Relaxed structures: Ag5CuSn2

A uniaxial stress strained Ag5CuSn2 along [010]. Positive strain is tensile. Indices refer to the conventional cell of the ordered crystal (Pm). The atoms and the rest of the lattice relaxed, so that the only stress is the imposed one.

Ag5CuSn2 (Pm), -2% uniaxial strain along [010], relaxed in r2SCAN:
{"group": "Pm", "cell": {"a": 7.951, "b": 4.589, "c": 7.969, "beta": 97.25}, "sites": [["Ag", "1a", 0.0497, 0, 0.7941], ["Ag", "1a", 0.2915, 0, 0.5391], ["Ag", "1a", 0.4186, 0, 0.9097], ["Ag", "1a", 0.5397, 0, 0.3067], ["Ag", "1a", 0.7921, 0, 0.0409], ["Ag", "1a", 0.899, 0, 0.4083], ["Ag", "1b", 0.2107, 0.5, 0.9595], ["Ag", "1b", 0.4581, 0.5, 0.6943], ["Ag", "1b", 0.8372, 0.5, 0.834], ["Ag", "1b", 0.9565, 0.5, 0.2056], ["Cu", "1b", 0.3435, 0.5, 0.3407], ["Cu", "1b", 0.6946, 0.5, 0.4559], ["Sn", "1a", 0.1758, 0, 0.1762], ["Sn", "1a", 0.6723, 0, 0.6617], ["Sn", "1b", 0.0796, 0.5, 0.5725], ["Sn", "1b", 0.5811, 0.5, 0.1008]]}

Ag5CuSn2 (Pm), -2% uniaxial strain along [010], relaxed in PBEsol:
{"group": "Pm", "cell": {"a": 7.845, "b": 4.554, "c": 7.874, "beta": 97.21}, "sites": [["Ag", "1a", 0.0485, 0, 0.7935], ["Ag", "1a", 0.2918, 0, 0.5389], ["Ag", "1a", 0.4171, 0, 0.9096], ["Ag", "1a", 0.541, 0, 0.305], ["Ag", "1a", 0.7918, 0, 0.0419], ["Ag", "1a", 0.9009, 0, 0.4091], ["Ag", "1b", 0.2089, 0.5, 0.9596], ["Ag", "1b", 0.4584, 0.5, 0.6959], ["Ag", "1b", 0.8362, 0.5, 0.8346], ["Ag", "1b", 0.9566, 0.5, 0.2061], ["Cu", "1b", 0.3454, 0.5, 0.3425], ["Cu", "1b", 0.6968, 0.5, 0.4549], ["Sn", "1a", 0.1756, 0, 0.1758], ["Sn", "1a", 0.6722, 0, 0.6625], ["Sn", "1b", 0.0792, 0.5, 0.5733], ["Sn", "1b", 0.5797, 0.5, 0.0969]]}

Ag5CuSn2 (Pm), -1% uniaxial strain along [010], relaxed in r2SCAN:
{"group": "Pm", "cell": {"a": 7.922, "b": 4.636, "c": 7.935, "beta": 97.36}, "sites": [["Ag", "1a", 0.0492, 0, 0.7942], ["Ag", "1a", 0.2916, 0, 0.5393], ["Ag", "1a", 0.4182, 0, 0.91], ["Ag", "1a", 0.5399, 0, 0.3055], ["Ag", "1a", 0.7923, 0, 0.0411], ["Ag", "1a", 0.9002, 0, 0.4092], ["Ag", "1b", 0.2106, 0.5, 0.9595], ["Ag", "1b", 0.4582, 0.5, 0.6942], ["Ag", "1b", 0.8368, 0.5, 0.8338], ["Ag", "1b", 0.9564, 0.5, 0.2064], ["Cu", "1b", 0.3437, 0.5, 0.3403], ["Cu", "1b", 0.6944, 0.5, 0.4554], ["Sn", "1a", 0.1748, 0, 0.1753], ["Sn", "1a", 0.6718, 0, 0.6619], ["Sn", "1b", 0.0805, 0.5, 0.5733], ["Sn", "1b", 0.5814, 0.5, 0.1006]]}

Ag5CuSn2 (Pm), -1% uniaxial strain along [010], relaxed in PBEsol:
{"group": "Pm", "cell": {"a": 7.818, "b": 4.6, "c": 7.841, "beta": 97.35}, "sites": [["Ag", "1a", 0.0481, 0, 0.7936], ["Ag", "1a", 0.2918, 0, 0.5391], ["Ag", "1a", 0.4169, 0, 0.9099], ["Ag", "1a", 0.5411, 0, 0.3039], ["Ag", "1a", 0.792, 0, 0.0421], ["Ag", "1a", 0.902, 0, 0.4099], ["Ag", "1b", 0.209, 0.5, 0.9596], ["Ag", "1b", 0.4586, 0.5, 0.6957], ["Ag", "1b", 0.836, 0.5, 0.8343], ["Ag", "1b", 0.9566, 0.5, 0.2068], ["Cu", "1b", 0.3453, 0.5, 0.342], ["Cu", "1b", 0.6965, 0.5, 0.4546], ["Sn", "1a", 0.1745, 0, 0.1749], ["Sn", "1a", 0.6717, 0, 0.6628], ["Sn", "1b", 0.08, 0.5, 0.574], ["Sn", "1b", 0.5801, 0.5, 0.0968]]}

Ag5CuSn2 (Pm), +1% uniaxial strain along [010], relaxed in r2SCAN:
{"group": "Pm", "cell": {"a": 7.864, "b": 4.73, "c": 7.876, "beta": 97.84}, "sites": [["Ag", "1a", 0.0484, 0, 0.7942], ["Ag", "1a", 0.2914, 0, 0.5394], ["Ag", "1a", 0.4182, 0, 0.9107], ["Ag", "1a", 0.5404, 0, 0.3032], ["Ag", "1a", 0.7927, 0, 0.0417], ["Ag", "1a", 0.9029, 0, 0.4108], ["Ag", "1b", 0.2107, 0.5, 0.9598], ["Ag", "1b", 0.4583, 0.5, 0.6938], ["Ag", "1b", 0.8356, 0.5, 0.8331], ["Ag", "1b", 0.9573, 0.5, 0.2079], ["Cu", "1b", 0.3427, 0.5, 0.3386], ["Cu", "1b", 0.6934, 0.5, 0.455], ["Sn", "1a", 0.1729, 0, 0.1733], ["Sn", "1a", 0.6709, 0, 0.6622], ["Sn", "1b", 0.0819, 0.5, 0.5752], ["Sn", "1b", 0.5824, 0.5, 0.1009]]}

Ag5CuSn2 (Pm), +1% uniaxial strain along [010], relaxed in PBEsol:
{"group": "Pm", "cell": {"a": 7.762, "b": 4.693, "c": 7.781, "beta": 97.74}, "sites": [["Ag", "1a", 0.0476, 0, 0.7938], ["Ag", "1a", 0.2916, 0, 0.5395], ["Ag", "1a", 0.4171, 0, 0.9108], ["Ag", "1a", 0.5416, 0, 0.302], ["Ag", "1a", 0.7925, 0, 0.0426], ["Ag", "1a", 0.9044, 0, 0.4113], ["Ag", "1b", 0.2091, 0.5, 0.9599], ["Ag", "1b", 0.4584, 0.5, 0.6953], ["Ag", "1b", 0.8349, 0.5, 0.8336], ["Ag", "1b", 0.9572, 0.5, 0.2079], ["Cu", "1b", 0.3443, 0.5, 0.3404], ["Cu", "1b", 0.6957, 0.5, 0.4543], ["Sn", "1a", 0.1731, 0, 0.1733], ["Sn", "1a", 0.671, 0, 0.6632], ["Sn", "1b", 0.0807, 0.5, 0.5752], ["Sn", "1b", 0.5808, 0.5, 0.0968]]}

Ag5CuSn2 (Pm), +2% uniaxial strain along [010], relaxed in r2SCAN (doubtful):
{"group": "Pm", "cell": {"a": 7.838, "b": 4.777, "c": 7.852, "beta": 98.26}, "sites": [["Ag", "1a", 0.0482, 0, 0.7941], ["Ag", "1a", 0.2912, 0, 0.5396], ["Ag", "1a", 0.4185, 0, 0.9111], ["Ag", "1a", 0.5405, 0, 0.3022], ["Ag", "1a", 0.7929, 0, 0.0419], ["Ag", "1a", 0.9042, 0, 0.4115], ["Ag", "1b", 0.2107, 0.5, 0.96], ["Ag", "1b", 0.4581, 0.5, 0.6939], ["Ag", "1b", 0.8349, 0.5, 0.8327], ["Ag", "1b", 0.9584, 0.5, 0.2083], ["Cu", "1b", 0.3421, 0.5, 0.3376], ["Cu", "1b", 0.6924, 0.5, 0.4553], ["Sn", "1a", 0.1722, 0, 0.1723], ["Sn", "1a", 0.6705, 0, 0.6621], ["Sn", "1b", 0.0821, 0.5, 0.5762], ["Sn", "1b", 0.5831, 0.5, 0.1012]]}

Ag5CuSn2 (Pm), +2% uniaxial strain along [010], relaxed in PBEsol:
{"group": "Pm", "cell": {"a": 7.739, "b": 4.739, "c": 7.754, "beta": 97.98}, "sites": [["Ag", "1a", 0.0474, 0, 0.7941], ["Ag", "1a", 0.2915, 0, 0.5404], ["Ag", "1a", 0.4173, 0, 0.9112], ["Ag", "1a", 0.5417, 0, 0.3016], ["Ag", "1a", 0.7924, 0, 0.0428], ["Ag", "1a", 0.9055, 0, 0.4116], ["Ag", "1b", 0.209, 0.5, 0.9595], ["Ag", "1b", 0.4584, 0.5, 0.695], ["Ag", "1b", 0.8343, 0.5, 0.8333], ["Ag", "1b", 0.9578, 0.5, 0.2076], ["Cu", "1b", 0.3437, 0.5, 0.3399], ["Cu", "1b", 0.6956, 0.5, 0.4543], ["Sn", "1a", 0.1729, 0, 0.1728], ["Sn", "1a", 0.6709, 0, 0.6634], ["Sn", "1b", 0.0806, 0.5, 0.5755], ["Sn", "1b", 0.5809, 0.5, 0.0972]]}

Ag5CuSn2 (Pm), +2% uniaxial strain along [010], other dimensions held, relaxed in r2SCAN:
{"group": "Pm", "cell": {"a": 7.887, "b": 4.777, "c": 7.91, "beta": 97.51}, "sites": [["Ag", "1a", 0.0485, 0, 0.7944], ["Ag", "1a", 0.2919, 0, 0.54], ["Ag", "1a", 0.4177, 0, 0.9104], ["Ag", "1a", 0.5413, 0, 0.3033], ["Ag", "1a", 0.7927, 0, 0.042], ["Ag", "1a", 0.9034, 0, 0.4104], ["Ag", "1b", 0.2099, 0.5, 0.9596], ["Ag", "1b", 0.4583, 0.5, 0.6933], ["Ag", "1b", 0.8358, 0.5, 0.8335], ["Ag", "1b", 0.9561, 0.5, 0.2078], ["Cu", "1b", 0.3443, 0.5, 0.34], ["Cu", "1b", 0.6923, 0.5, 0.4541], ["Sn", "1a", 0.1734, 0, 0.1738], ["Sn", "1a", 0.6714, 0, 0.6626], ["Sn", "1b", 0.0819, 0.5, 0.5743], ["Sn", "1b", 0.5812, 0.5, 0.1005]]}

Ag5CuSn2 (Pm), +2% uniaxial strain along [010], other dimensions held, relaxed in PBEsol:
{"group": "Pm", "cell": {"a": 7.787, "b": 4.739, "c": 7.812, "beta": 97.49}, "sites": [["Ag", "1a", 0.0477, 0, 0.794], ["Ag", "1a", 0.2921, 0, 0.5403], ["Ag", "1a", 0.4167, 0, 0.9105], ["Ag", "1a", 0.5423, 0, 0.3023], ["Ag", "1a", 0.7924, 0, 0.0428], ["Ag", "1a", 0.9048, 0, 0.4108], ["Ag", "1b", 0.2084, 0.5, 0.9594], ["Ag", "1b", 0.4584, 0.5, 0.6949], ["Ag", "1b", 0.835, 0.5, 0.834], ["Ag", "1b", 0.9563, 0.5, 0.2074], ["Cu", "1b", 0.3456, 0.5, 0.3417], ["Cu", "1b", 0.6951, 0.5, 0.4536], ["Sn", "1a", 0.1736, 0, 0.1737], ["Sn", "1a", 0.6715, 0, 0.6637], ["Sn", "1b", 0.0804, 0.5, 0.5743], ["Sn", "1b", 0.5797, 0.5, 0.0966]]}
